Relaxed structures: Si3N4

Biaxial strain was applied to Si3N4 in the (111) plane. Positive strain is tensile. The atoms and the rest of the lattice relaxed, so that the only stress is the imposed one.

Si3N4 (I-43d), -3% biaxial strain in the (111) plane, relaxed in PBE:
{"group": "R3c", "cell": {"a": 8.903, "c": 5.701}, "sites": [["N", "6a", 0, 0, 0.0566], ["N", "18b", 0.0199, 0.4795, 0.9813], ["Si", "18b", 0.0451, 0.2107, 0.5832]]}

Si3N4 (I-43d), +1.5% biaxial strain in the (111) plane, relaxed in PBE:
{"group": "R3c", "cell": {"a": 9.317, "c": 5.587}, "sites": [["N", "6a", 0, 0, 0.0653], ["N", "18b", 0.0214, 0.4787, 0.9781], ["Si", "18b", 0.0404, 0.2075, 0.5835]]}

Si3N4 (I-43d), +3% biaxial strain in the (111) plane, relaxed in PBE:
{"group": "R3c", "cell": {"a": 9.454, "c": 5.557}, "sites": [["N", "6a", 0, 0, 0.0678], ["N", "18b", 0.022, 0.4783, 0.9771], ["Si", "18b", 0.0394, 0.2068, 0.5837]]}

Si3N4 (I-43d), +3% biaxial strain in the (111) plane, other dimensions held, relaxed in PBE:
{"group": "R3c", "cell": {"a": 9.454, "c": 5.621}, "sites": [["N", "6a", 0, 0, 0.0679], ["N", "18b", 0.0222, 0.4781, 0.9772], ["Si", "18b", 0.0401, 0.2072, 0.5835]]}
